Orthorhombic MoTi3C2Si2 from first principles

MoTi3C2Si2 was derived from NbTi3C2Si2 (Pmm2; itself made from TiSi by substitution) by replacing Nb by Mo.

Method
r2SCAN: meta-GGA DFT (our DFT code), gave the structure
HSE06: hybrid DFT (our DFT code), relaxed for itself
PBEsol: plane-wave DFT (our DFT code), relaxed for itself

Computing times, on virtual CPUs of a shared AMD EPYC server
Method | k-points | One run
r2SCAN (our DFT code) | 14×7×6 | 1.8 min on 1 CPU
r2SCAN (VASP) | 14×7×6 | not given
PBEsol (our DFT code) | 14×7×6 | 67 s on 1 CPU
r2SCAN+SOC (our DFT code) | 14×7×6 | 2.3 min on 2 CPUs
HSE06 (our DFT code) | 11×6×5 | 93 s on 4 CPUs
HISS (our DFT code) | 11×6×5 | 89 s on 4 CPUs
One run is the wall time to compute the 8-atom cell from scratch, at fixed geometry with those k-points, plus any analysis of its bands, orbitals and charges, which differs between methods.

The formation energy's elemental references include diamond-cubic C. HSE06 tends to make a metal's bands too wide and its moments too large, so a GGA is often nearer to measurement. The density of states is a broadened average over interpolated bands, and can be 20% or more from the value at the Fermi level itself.

Structure
data_MoTi3C2Si2
_symmetry_space_group_name_H-M 'Pmm2'
_symmetry_Int_Tables_number 25
_cell_length_a 2.982
_cell_length_b 5.607
_cell_length_c 6.465
_cell_angle_alpha 90
_cell_angle_beta 90
_cell_angle_gamma 90
loop_
_atom_site_label
_atom_site_fract_x
_atom_site_fract_y
_atom_site_fract_z
C1 0.5 0.2556 0.1375
Si1 0 0.2305 0.6602
Ti1 0 0.5 0.0045
Ti2 0.5 0.5 0.3861
Ti3 0 0 0.0318
Mo1 0.5 0 0.3883

Stability
At 0 K, PBEsol finds an imaginary vibration in a supercell of 128 atoms, which may only come from too few k-points.

Properties
Property | Method and value
Formation energy (eV/atom) | r2SCAN gives −0.295, HSE06 gives −0.278, PBEsol gives −0.293
Volume per atom (Å³) | r2SCAN gives 13.51, HSE06 gives 13.31, PBEsol gives 13.19
Bulk modulus (GPa) | PBEsol gives 169
Density of states at E_F (states/eV per atom) | r2SCAN gives 0.52, HSE06 gives 0.34, PBEsol gives 0.53

It has no band gap in r2SCAN, and the states at the Fermi level are mainly Ti d and Mo d. It has none in HSE06 or HISS either.